Crystal record: AgSeSTaO7 (Ama2)

AgSeSTaO7 was modelled from AgSe2TaO7 (Cmcm) by replacing 50% of the Se by S in an ordered pattern.

Method
VASP relaxed the cell in HSE06+D3, with PBE PAW potentials (O, S, Se, Ag, Ta_pv), a 520 eV cutoff, Gaussian smearing of 0.02 eV, 25% exact exchange screened at 0.2 1/Å, and energies, forces and stresses corrected to twice the k-points along each axis by r2SCAN's change. A copy was also relaxed with r2SCAN+D3(BJ) (VASP).

Computing times, on virtual CPUs of a shared AMD EPYC server
Method | k-points | One run
HSE06+D3 (VASP) | 2×2×2 | 13 min on 16 CPUs
r2SCAN+D3(BJ) (VASP) | 4×4×3 | 4.3 min on 4 CPUs
r2SCAN-L (VASP) | 4×4×3 | 3.6 min on 4 CPUs
HSE12 (VASP) | 2×2×2 | 6.7 min on 16 CPUs
One run is the wall time to compute the 22-atom cell from scratch, at fixed geometry with those k-points, plus any analysis of its bands, orbitals and charges, which differs between methods. Semilocal runs correct the energies, forces and stresses of HSE06+D3 (VASP) for a coarse k-mesh, and a single run's time leaves them out.

The formation energy's elemental references include the S8 molecule. HSE06+D3 (VASP): In tests on layered crystals, this functional mostly had a layer's own lattice within 1%, but put the layers 2 to 3% too far apart. The HSE06+D3 k-mesh is coarse, which can put its gap about 0.1 eV off.

Properties
Property | Method and value
Band gap (eV) | HSE06+D3 gives 3.88, r2SCAN+D3(BJ) gives 2.63
Formation energy (eV/atom) | r2SCAN+D3(BJ) gives −1.593
Volume per atom (Å³) | HSE06+D3 gives 14.32, r2SCAN+D3(BJ) gives 13.71

In HSE06+D3 the gap is nearly direct.

Stability
At 0 K, the machine-learned potential MACE-MPA-0+D3(BJ) finds no imaginary vibration at the zone centre.

Structure
{"space_group": "Ama2 (No. 40)", "abc_angstrom": [7.194, 7.953, 11.016], "angles": [90, 90, 90], "sites": [["O", "4b", 0.75, 0.0859, 0.488], ["O", "4b", 0.75, 0.0584, 0.1495], ["O", "4b", 0.25, 0.427, 0.3614], ["O", "8c", 0.067, 0.1629, 0.6231], ["O", "8c", 0.0798, 0.1672, 0.3682], ["Se", "4b", 0.25, 0.249, 0.7044], ["S", "4b", 0.25, 0.2557, 0.3078], ["Ag", "4a", 0, 0, 0.0097], ["Ta", "4a", 0, 0, 0.4966]]}